Crystal record: TaMo2VSi4 (Pmm2)

This crystal was built from TiMo2VSi4 (Pmm2; itself made from TiSi by substitution) by replacing Ti by Ta.

Method
We optimised the atoms and lattice with plane-wave r2SCAN in our DFT code, keeping the symmetry. We then ran the hybrid HSE06 (our DFT code) and the hybrid HSEsol+SOC (our DFT code) on the result. For comparison we relaxed it with PBEsol (our DFT code).

Computing times, on virtual CPUs of a shared Intel Xeon server
Method | k-points | One run
r2SCAN (our DFT code) | 12×5×8 | 2.9 min on 1 CPU
r2SCAN (GPAW) | 12×5×8 | not given
PBEsol (our DFT code) | 12×5×8 | 84 s on 1 CPU
r2SCAN+D3(BJ)+SOC (our DFT code) | 12×5×8 | 3.7 min on 2 CPUs
HSE06 (our DFT code) | 10×4×7 | 2.5 min on 4 CPUs
HSEsol+SOC (our DFT code) | 10×4×7 | 7.3 min on 12 CPUs
RPA@r2SCAN (VASP) | n/a | not given
PBEsol+DMFT (w2dynamics) | 12×8×4 | not given
One run is the wall time to compute the 8-atom cell from scratch, at fixed geometry with those k-points, plus any analysis of its bands, orbitals and charges, which differs between methods. The RPA's time for a cell covers about twenty starts of its program, on the primitive cell and several k-meshes, which count as one run. DMFT's k-points and times are for primitive cells, which can have fewer atoms, and one run covers its bands and all the iterations of its loop.

HSE06 tends to make a metal's bands too wide and its moments too large, so a GGA is often nearer to measurement. HSEsol+SOC tends to make a metal's bands too wide and its moments too large, so a GGA is often nearer to measurement. HSEsol is HSE06's screened hybrid on PBEsol in place of PBE. The density of states is a broadened average over interpolated bands, and can be 20% or more from the value at the Fermi level itself.

Structure
The crystal is orthorhombic (Pmm2). Its primitive cell in extended XYZ format, in Å:
8
Lattice="3.1196 0 0 0 7.5603 0 0 0 4.9429" pbc="T T T"
Si 0 5.706 3.093
Si 0 1.854 3.093
Si 1.56 1.803 0.617
Si 1.56 5.757 0.617
Ta 0 3.78 4.834
V 0 0 4.816
Mo 1.56 3.78 2.351
Mo 1.56 0 2.357

Properties
Property | Method and value
Formation energy (eV/atom) | r2SCAN gives −0.223, PBEsol gives −0.324
Volume per atom (Å³) | r2SCAN gives 14.57, PBEsol gives 14.35
Bulk modulus (GPa) | PBEsol gives 197
Density of states at E_F (states/eV per atom) | r2SCAN gives 0.52, HSE06 gives 0.40, PBEsol gives 0.58, HSEsol+SOC gives 0.39
Shear modulus (GPa) | PBEsol gives 51
Debye temperature from elasticity (K) | PBEsol gives 356
Highest phonon at Γ (cm⁻¹) | PBEsol gives 433

It has no band gap in r2SCAN, and the states at the Fermi level are mainly Mo d and V d. It has none in HSE06 or HSEsol+SOC either. The machine-learned potential PET-MAD-S 1.6 disagrees on the shear modulus, giving 72 GPa. Dynamical mean-field theory (PBEsol+DMFT in w2dynamics; U = 3.2 eV and J = 0.53 eV on Mo d; U = 4.9 eV and J = 0.64 eV on V d) describes the paramagnet at 600 K. Such results depend on U and J. The paramagnet is a Fermi liquid. It has a mass enhancement of 1.2 and no large unscreened d moment.

Stability
At 0 K, PBEsol finds an imaginary vibration in a supercell of 192 atoms, which may only come from too few k-points. The RPA's numerical error is about 5 meV per atom in a crystal with a clear gap and 15 in one without, or at times three times that, so it doesn't resolve smaller differences. In RPA@r2SCAN (VASP), at the r2SCAN geometry, this crystal's formation energy from the elements is −0.215 eV/atom.